Monoclinic Ca2Mn2SbAs2 from first principles

The starting structure is that of Sr2Zn2As3 (C2/m), with Zn replaced by Mn, Sr replaced by Ca, and the As on one of its sites replaced by Sb.

VASP relaxed the atoms and the lattice in PBE, with PBE PAW potentials (Ca_pv, Mn_pv, As, Sb), a 520 eV cutoff, Gaussian smearing of 0.1 eV and 7×7×7 k-points along the computed cell's own vectors. The spins are collinear and spin–orbit coupling is left out, so no moment has an orbital part. An atom's moment is the part within a sphere round it, so the atoms' moments needn't add up to the cell's. In a test, such moments on V to Ni lay typically 0.2 to 0.4 μB from measured ordered moments. In a test, a search of spin orders like the one below ended with antiparallel spins for three in four known antiferromagnets, and with parallel ones for seven in eight ferromagnets.

Computing times, on virtual CPUs of a shared Intel Xeon server
Method | k-points | Work | Runs | Total CPU time
PBE (VASP) | 7×7×7 | 1 cell of 14 atoms, relaxed | 15 | 40 h
A total includes any relaxation, mostly from another method's geometry, and further runs for band edges, spin states, other properties or references, whose cells and meshes can differ.

The PBE formation energy is against the pure elements, each relaxed by the same method, and has no fitted corrections. In a test on known compounds, such values lay typically 0.05 eV per atom from measured enthalpies, and over 0.18 in one case of ten. It doesn't show whether the crystal is stable against other compounds.

The crystal is monoclinic (C2/m). Its 14-atom cell in JSON:
{"lattice_angstrom": [[0.0, -4.2159, 0.0], [-7.8806, 2.1079, -0.036], [-1.0649, 2.1079, -9.8468]], "species": ["Ca", "Ca", "Ca", "Ca", "Mn", "Mn", "Mn", "Mn", "As", "As", "As", "As", "Sb", "Sb"], "fractional": [[0.7429, 0.135, 0.3508], [0.2571, 0.865, 0.6492], [0.6176, 0.2801, 0.955], [0.3824, 0.7199, 0.045], [0.967, 0.255, 0.6791], [0.033, 0.745, 0.3209], [0.5773, 0.505, 0.6495], [0.4227, 0.495, 0.3505], [0.8457, 0.4895, 0.2018], [0.1543, 0.5105, 0.7982], [0.6109, 0.7577, 0.464], [0.3891, 0.2423, 0.536], [0.9159, 0.9714, 0.8604], [0.0841, 0.0286, 0.1396]]}

Spin moments in μB, in the same order of atoms:
PBE: 0.01 −0.01 −0.01 0.01 3.61 −3.61 −3.62 3.62 −0.01 0.01 0.02 −0.02 −0.02 0.02

Property | Method and value
Net spin moment of the 14-atom cell | PBE gives 0.00 μB
Formation energy | PBE gives −0.653 eV/atom
Volume | PBE gives 23.36 Å³ per atom

In PBE the state given has antiparallel spins that cancel, and no gap or one of under 0.1 eV. Its spins started with sizes of 4 μB on Mn. The crystal was first relaxed from a start with parallel spins, and two other patterns of signs were then tried at that geometry. The lower lay 264 meV per atom of Mn below the first state, so it was relaxed in its turn and is the one given. The first had parallel spins, with a net moment of 12.42 μB for this cell. An order that wasn't tried may lie lower. The relaxation kept the symmetry of the atoms and their starting spins. Any distortions of under 0.02 Å were then averaged out.